Trigonal Sn3PtS8 from first principles

The starting structure is that of SnS2 (Fd-3m), with 1/4 of the Sn replaced by Pt in one ordered arrangement.

Method
We optimised the atoms and lattice with plane-wave PBEsol in VASP, keeping the symmetry. We then ran the hybrid HSE06@PBE (GPAW) on the result. For comparison we relaxed it with the machine-learned potential PET-OMAD-S.

Computing times, on virtual CPUs of a shared server
Method | k-points | One run
PBEsol (VASP) | 4×4×4 | not given
r2SCAN (GPAW) | 4×4×4 | 8.9 min on 6 CPUs
HSE06@PBE (GPAW) | 3×3×3 | 3 min on 4 CPUs
PET-OMAD-S | n/a | under 1 s on 1 CPU
One run is the wall time to compute the 12-atom cell from scratch, at fixed geometry with those k-points, plus any analysis of its bands, orbitals and charges, which differs between methods.

The HSE06@PBE k-mesh misses a band edge, which was reached by a step of 0.30 eV along the PBEsol bands. Spin-orbit coupling is left out of the properties listed below, though the crystal holds Pt. The formation energy's elemental references include the S8 molecule. A review of the runs doubts the band gap from HSE06@PBE (GPAW), as the step to a band edge, which was taken from another method's bands, may not hold here.

Structure
The crystal is trigonal (R-3m). Its primitive cell in extended XYZ format, in Å:
12
Lattice="-3.6534 -2.1093 5.8468 3.6534 -2.1093 5.8468 0 4.2186 5.8468" pbc="T T T"
S 0 0 13.178
S -1.693 0.978 10.133
S 0 -1.955 10.133
S 1.693 0.978 10.133
S 0 0 4.362
S 1.693 -0.978 7.407
S 0 1.955 7.407
S -1.693 -0.978 7.407
Sn -1.827 1.055 5.847
Sn 0 -2.109 5.847
Sn 1.827 1.055 5.847
Pt 0 0 8.77

Properties
Method | Band gap (eV) | Formation energy (eV/atom) | Volume per atom (Å³) | Bulk modulus (GPa)
PBEsol | 0.89 | −0.446 | 22.53 | 43
HSE06@PBE | 1.79 | n/a | n/a | n/a
PET-OMAD-S | n/a | −0.443 | 22.41 | 41

In PBEsol the gap is indirect; the valence edge is mainly S p; the conduction edge is mainly Pt d and S p. Local-orbital vdW-DF in the program SIESTA disagrees on the volume per atom, giving 25.16 Å³.

Stability
At 0 K, PBEsol finds no imaginary vibration at the zone centre.